Relaxed structures: BaSrZr2O6

A uniaxial stress strained BaSrZr2O6 along [001]. Positive strain is tensile. Indices refer to the conventional cell of the ordered crystal (Amm2). On the cubic axes of the simpler crystal in which Sr and Ba aren't told apart, [001] is of the type <110>. The atoms and the rest of the lattice relaxed, so that the only stress is the imposed one.

BaSrZr2O6 (Amm2), -0.5% uniaxial strain along [001], relaxed in PBEsol (VASP):
{"group": "Amm2", "cell": {"a": 8.316, "b": 5.889, "c": 5.865}, "sites": [["Ba", "2a", 0, 0, 0.0016], ["O", "2a", 0, 0, 0.4922], ["O", "2b", 0.5, 0, 0.4823], ["O", "8f", 0.2554, 0.246, 0.2406], ["Sr", "2b", 0.5, 0, 0.0215], ["Zr", "4c", 0.2527, 0, 0.4999]]}

BaSrZr2O6 (Amm2), +0.5% uniaxial strain along [001], relaxed in PBEsol (VASP):
{"group": "Amm2", "cell": {"a": 8.302, "b": 5.867, "c": 5.924}, "sites": [["Ba", "2a", 0, 0, 0.0031], ["O", "2a", 0, 0, 0.4903], ["O", "2b", 0.5, 0, 0.4789], ["O", "8f", 0.2552, 0.2457, 0.2397], ["Sr", "2b", 0.5, 0, 0.0276], ["Zr", "4c", 0.2526, 0, 0.5006]]}

BaSrZr2O6 (Amm2), +1% uniaxial strain along [001], relaxed in PBEsol (VASP):
{"group": "Amm2", "cell": {"a": 8.295, "b": 5.856, "c": 5.953}, "sites": [["Ba", "2a", 0, 0, 0.0041], ["O", "2a", 0, 0, 0.4892], ["O", "2b", 0.5, 0, 0.4773], ["O", "8f", 0.255, 0.2454, 0.2391], ["Sr", "2b", 0.5, 0, 0.0309], ["Zr", "4c", 0.2525, 0, 0.501]]}

BaSrZr2O6 (Amm2), +1% uniaxial strain along [001], other dimensions held, relaxed in PBEsol (VASP):
{"group": "Amm2", "cell": {"a": 8.309, "b": 5.877, "c": 5.953}, "sites": [["Ba", "2a", 0, 0, 0.0044], ["O", "2a", 0, 0, 0.4892], ["O", "2b", 0.5, 0, 0.4773], ["O", "8f", 0.255, 0.2453, 0.2388], ["Sr", "2b", 0.5, 0, 0.0316], ["Zr", "4c", 0.2525, 0, 0.5011]]}
